Relaxed structures: Hf2VSe6

In Hf2VSe6, every V atom was replaced by Nb or Ta. Each began in the structure of Hf2VSe6, and the atoms and the lattice relaxed within its symmetry.

Hf2VSe6 (C2/m), spin-polarized, relaxed in rev-vdW-DF2 (VASP):
{"group": "C2/m", "cell": {"a": 16.243, "b": 3.617, "c": 7.652, "beta": 106.99}, "sites": [["Hf", "4i", 0.1629, 0.5, 0.3266], ["Se", "4i", 0.0062, 0.5, 0.7693], ["Se", "4i", 0.1637, 0, 0.5828], ["Se", "4i", 0.1639, 0, 0.0756], ["V", "2a", 0, 0, 0]]}

Hf2TaSe6 (C2/m), relaxed in rev-vdW-DF2 (VASP):
{"group": "C2/m", "cell": {"a": 16.501, "b": 3.635, "c": 7.61, "beta": 106.83}, "sites": [["Hf", "4i", 0.1655, 0.5, 0.3313], ["Se", "4i", 0.0032, 0.5, 0.7536], ["Se", "4i", 0.1646, 0, 0.0741], ["Se", "4i", 0.1655, 0, 0.5864], ["Ta", "2a", 0, 0, 0]]}

Hf2NbSe6 (C2/m), held on the lattice of Hf2VSe6, relaxed in rev-vdW-DF2 (VASP):
{"group": "C2/m", "cell": {"a": 16.242, "b": 3.617, "c": 7.652, "beta": 106.99}, "sites": [["Hf", "4i", 0.165, 0.5, 0.3299], ["Nb", "2a", 0, 0, 0], ["Se", "4i", 0.0055, 0.5, 0.755], ["Se", "4i", 0.1631, 0, 0.5832], ["Se", "4i", 0.1678, 0, 0.0774]]}
